Relaxed structures: PbGe9

A uniaxial stress strained PbGe9 along [100]. Positive strain is tensile. Indices refer to the conventional cell of the ordered crystal (Imm2). On the cubic axes of the simpler crystal in which Ge and Pb aren't told apart, [100] is of the type <110>. The atoms and the rest of the lattice relaxed, so that the only stress is the imposed one.

PbGe9 (Imm2), relaxed in PBEsol (CP2K):
{"group": "Imm2", "cell": {"a": 4.143, "b": 20.809, "c": 5.903}, "sites": [["Ge", "2b", 0, 0.5, 0.794], ["Ge", "4d", 0, 0.1101, 0.7404], ["Ge", "4d", 0, 0.2048, 0.9986], ["Ge", "4d", 0, 0.3004, 0.74], ["Ge", "4d", 0, 0.3956, 0.0005], ["Pb", "2a", 0, 0, 0.9971]]}

PbGe9 (Imm2), -1.5% uniaxial strain along [100], relaxed in PBE (GPAW):
{"group": "Imm2", "cell": {"a": 4.092, "b": 20.879, "c": 5.95}, "sites": [["Ge", "2b", 0, 0.5, 0.7925], ["Ge", "4d", 0, 0.1093, 0.7418], ["Ge", "4d", 0, 0.2042, 0.9976], ["Ge", "4d", 0, 0.3001, 0.7421], ["Ge", "4d", 0, 0.3958, 0.9994], ["Pb", "2a", 0, 0, 0.9958]]}

PbGe9 (Imm2), -1.5% uniaxial strain along [100], relaxed in PBEsol (CP2K):
{"group": "Imm2", "cell": {"a": 4.081, "b": 20.84, "c": 5.94}, "sites": [["Ge", "2b", 0, 0.5, 0.7958], ["Ge", "4d", 0, 0.1101, 0.7416], ["Ge", "4d", 0, 0.2048, 0.9975], ["Ge", "4d", 0, 0.3004, 0.741], ["Ge", "4d", 0, 0.3955, 0.9994], ["Pb", "2a", 0, 0, 0.9952]]}

PbGe9 (Imm2), -3% uniaxial strain along [100], relaxed in PBE (GPAW):
{"group": "Imm2", "cell": {"a": 4.03, "b": 20.909, "c": 5.981}, "sites": [["Ge", "2b", 0, 0.5, 0.7941], ["Ge", "4d", 0, 0.1093, 0.743], ["Ge", "4d", 0, 0.2042, 0.9966], ["Ge", "4d", 0, 0.3001, 0.7431], ["Ge", "4d", 0, 0.3958, 0.9983], ["Pb", "2a", 0, 0, 0.994]]}

PbGe9 (Imm2), -3% uniaxial strain along [100], relaxed in PBEsol (CP2K):
{"group": "Imm2", "cell": {"a": 4.019, "b": 20.874, "c": 5.977}, "sites": [["Ge", "2b", 0, 0.5, 0.7979], ["Ge", "4d", 0, 0.1103, 0.7427], ["Ge", "4d", 0, 0.2049, 0.9966], ["Ge", "4d", 0, 0.3003, 0.742], ["Ge", "4d", 0, 0.3954, 0.9983], ["Pb", "2a", 0, 0, 0.9931]]}

PbGe9 (Imm2), -4.5% uniaxial strain along [100], relaxed in PBE (GPAW):
{"group": "Imm2", "cell": {"a": 3.967, "b": 20.933, "c": 6.017}, "sites": [["Ge", "2b", 0, 0.5, 0.796], ["Ge", "4d", 0, 0.1095, 0.7439], ["Ge", "4d", 0, 0.2043, 0.9957], ["Ge", "4d", 0, 0.3001, 0.744], ["Ge", "4d", 0, 0.3957, 0.9973], ["Pb", "2a", 0, 0, 0.9921]]}

PbGe9 (Imm2), -4.5% uniaxial strain along [100], relaxed in PBEsol (CP2K):
{"group": "Imm2", "cell": {"a": 3.956, "b": 20.92, "c": 6.017}, "sites": [["Ge", "2b", 0, 0.5, 0.8009], ["Ge", "4d", 0, 0.1106, 0.7436], ["Ge", "4d", 0, 0.2051, 0.9957], ["Ge", "4d", 0, 0.3003, 0.7428], ["Ge", "4d", 0, 0.3952, 0.9973], ["Pb", "2a", 0, 0, 0.9902]]}

PbGe9 (Imm2), -4.5% uniaxial strain along [100], other dimensions held, relaxed in PBE (GPAW):
{"group": "Imm2", "cell": {"a": 3.967, "b": 20.848, "c": 5.915}, "sites": [["Ge", "2b", 0, 0.5, 0.7953], ["Ge", "4d", 0, 0.1095, 0.7441], ["Ge", "4d", 0, 0.2044, 0.9959], ["Ge", "4d", 0, 0.3003, 0.744], ["Ge", "4d", 0, 0.3959, 0.9974], ["Pb", "2a", 0, 0, 0.992]]}

PbGe9 (Imm2), -4.5% uniaxial strain along [100], other dimensions held, relaxed in PBEsol (CP2K):
{"group": "Imm2", "cell": {"a": 3.956, "b": 20.807, "c": 5.903}, "sites": [["Ge", "2b", 0, 0.5, 0.2007], ["Ge", "4d", 0, 0.1105, 0.2562], ["Ge", "4d", 0, 0.2052, 0.0041], ["Ge", "4d", 0, 0.3005, 0.2572], ["Ge", "4d", 0, 0.3956, 0.0026], ["Pb", "2a", 0, 0, 0.0092]]}
